Relaxed structures: MgO

In MgO, a fraction x of the Mg atoms was replaced by Cd. Every composition used one cell of 8 atoms with 4 of these sites, and the atoms and the lattice relaxed.

Mg3CdO4 (Pm-3m), relaxed in r2SCAN (VASP):
{"group": "Pm-3m", "cell": {"a": 4.393}, "sites": [["Cd", "1a", 0, 0, 0], ["Mg", "3c", 0, 0.5, 0.5], ["O", "1b", 0.5, 0.5, 0.5], ["O", "3d", 0, 0, 0.5]]}

Mg3CdO4 (Pm-3m), relaxed in revTPSS (VASP):
{"group": "Pm-3m", "cell": {"a": 4.418}, "sites": [["Cd", "1a", 0, 0, 0], ["Mg", "3c", 0, 0.5, 0.5], ["O", "1b", 0.5, 0.5, 0.5], ["O", "3d", 0, 0, 0.5]]}

MgCdO2 (P4/mmm), relaxed in revTPSS (VASP):
{"group": "P4/mmm", "cell": {"a": 3.217, "c": 4.551}, "sites": [["Cd", "1a", 0, 0, 0], ["Mg", "1d", 0.5, 0.5, 0.5], ["O", "1b", 0, 0, 0.5], ["O", "1c", 0.5, 0.5, 0]]}

MgCd3O4 (Pm-3m), unstable to distortion according to a learned potential, relaxed in r2SCAN (VASP):
{"group": "Pm-3m", "cell": {"a": 4.639}, "sites": [["Cd", "3d", 0, 0, 0.5], ["Mg", "1b", 0.5, 0.5, 0.5], ["O", "1a", 0, 0, 0], ["O", "3c", 0, 0.5, 0.5]]}

MgCd3O4 (Pm-3m), unstable to distortion according to a learned potential, relaxed in PBE (Quantum ESPRESSO):
{"group": "Pm-3m", "cell": {"a": 4.676}, "sites": [["Cd", "3d", 0, 0, 0.5], ["Mg", "1b", 0.5, 0.5, 0.5], ["O", "1a", 0, 0, 0], ["O", "3c", 0, 0.5, 0.5]]}

MgCd3O4 (Pm-3m), unstable to distortion according to a learned potential, relaxed in revTPSS (VASP):
{"group": "Pm-3m", "cell": {"a": 4.65}, "sites": [["Cd", "3d", 0, 0, 0.5], ["Mg", "1b", 0.5, 0.5, 0.5], ["O", "1a", 0, 0, 0], ["O", "3c", 0, 0.5, 0.5]]}
